Relaxed structures: Pt3Au

In Pt3Au, every Pt atom was replaced by Rh or Pd. Each began in the structure of Pt3Au, and the atoms and the lattice relaxed within its symmetry.

Pt3Au (Cmmm), relaxed in r2SCAN-L (VASP):
{"group": "Cmmm", "cell": {"a": 5.668, "b": 8.096, "c": 2.827}, "sites": [["Au", "2d", 0, 0, 0.5], ["Pt", "2c", 0, 0.5, 0.5], ["Pt", "4e", 0.25, 0.25, 0]]}

Rh3Au (Cmmm), relaxed in PBEsol (VASP):
{"group": "Cmmm", "cell": {"a": 5.46, "b": 7.661, "c": 2.742}, "sites": [["Au", "2d", 0, 0, 0.5], ["Rh", "2c", 0, 0.5, 0.5], ["Rh", "4e", 0.25, 0.25, 0]]}

Rh3Au (Cmmm), relaxed in r2SCAN-L (VASP):
{"group": "Cmmm", "cell": {"a": 5.549, "b": 7.771, "c": 2.78}, "sites": [["Au", "2d", 0, 0, 0.5], ["Rh", "2c", 0, 0.5, 0.5], ["Rh", "4e", 0.25, 0.25, 0]]}

Rh3Au (Cmmm), relaxed in LDA (SIESTA):
{"group": "Cmmm", "cell": {"a": 5.44, "b": 7.619, "c": 2.732}, "sites": [["Au", "2d", 0, 0, 0.5], ["Rh", "2c", 0, 0.5, 0.5], ["Rh", "4e", 0.25, 0.25, 0]]}

Pd3Au (Cmmm), relaxed in r2SCAN-L (VASP):
{"group": "Cmmm", "cell": {"a": 5.639, "b": 8.027, "c": 2.822}, "sites": [["Au", "2d", 0, 0, 0.5], ["Pd", "2c", 0, 0.5, 0.5], ["Pd", "4e", 0.25, 0.25, 0]]}

Rh3Au (Cmmm), held on the lattice of Pt3Au, relaxed in r2SCAN (VASP):
{"group": "Cmmm", "cell": {"a": 5.624, "b": 8.018, "c": 2.807}, "sites": [["Au", "2d", 0, 0, 0.5], ["Rh", "2c", 0, 0.5, 0.5], ["Rh", "4e", 0.25, 0.25, 0]]}

Rh3Au (Cmmm), held on the lattice of Pt3Au, relaxed in PBEsol (VASP):
{"group": "Cmmm", "cell": {"a": 5.588, "b": 7.934, "c": 2.789}, "sites": [["Au", "2d", 0, 0, 0.5], ["Rh", "2c", 0, 0.5, 0.5], ["Rh", "4e", 0.25, 0.25, 0]]}

Rh3Au (Cmmm), held on the lattice of Pt3Au, relaxed in r2SCAN-L (VASP):
{"group": "Cmmm", "cell": {"a": 5.668, "b": 8.095, "c": 2.827}, "sites": [["Au", "2d", 0, 0, 0.5], ["Rh", "2c", 0, 0.5, 0.5], ["Rh", "4e", 0.25, 0.25, 0]]}

Rh3Au (Cmmm), held on the lattice of Pt3Au, relaxed in LDA (SIESTA):
{"group": "Cmmm", "cell": {"a": 5.557, "b": 7.903, "c": 2.771}, "sites": [["Au", "2d", 0, 0, 0.5], ["Rh", "2c", 0, 0.5, 0.5], ["Rh", "4e", 0.25, 0.25, 0]]}
